Relaxed structures: Ga2TeSe

The Se and Te atoms of Ga2TeSe were arranged in different patterns on the sites that they share. All patterns used one cell of 16 atoms with 8 of these sites, and the atoms and the lattice relaxed.

Ga2TeSe (P-6m2), P-6m2 order with 35% unlike pairs, relaxed in PBE+D3(BJ) (GPAW):
{"group": "P-6m2", "cell": {"a": 3.934, "c": 32.569}, "sites": [["Ga", "2g", 0, 0, 0.0374], ["Ga", "2g", 0, 0, 0.4623], ["Ga", "2i", "2/3", "1/3", 0.2123], ["Ga", "2i", "2/3", "1/3", 0.2875], ["Se", "2g", 0, 0, 0.1782], ["Se", "2i", "2/3", "1/3", 0.4282], ["Te", "2g", 0, 0, 0.3289], ["Te", "2i", "2/3", "1/3", 0.0788]]}

Ga2TeSe (P3m1), relaxed in PBE+D3(BJ) (GPAW):
{"group": "P3m1", "cell": {"a": 3.934, "c": 32.546}, "sites": [["Ga", "1a", 0, 0, 0.0403], ["Ga", "1a", 0, 0, 0.4545], ["Ga", "1a", 0, 0, 0.5298], ["Ga", "1a", 0, 0, 0.9648], ["Ga", "1b", "1/3", "2/3", 0.2151], ["Ga", "1b", "1/3", "2/3", 0.2904], ["Ga", "1b", "1/3", "2/3", 0.7151], ["Ga", "1b", "1/3", "2/3", 0.79], ["Se", "1a", 0, 0, 0.3245], ["Se", "1b", "1/3", "2/3", 0.0744], ["Se", "1b", "1/3", "2/3", 0.4205], ["Se", "1b", "1/3", "2/3", 0.9307], ["Te", "1a", 0, 0, 0.1737], ["Te", "1a", 0, 0, 0.6736], ["Te", "1a", 0, 0, 0.8314], ["Te", "1b", "1/3", "2/3", 0.5712]]}
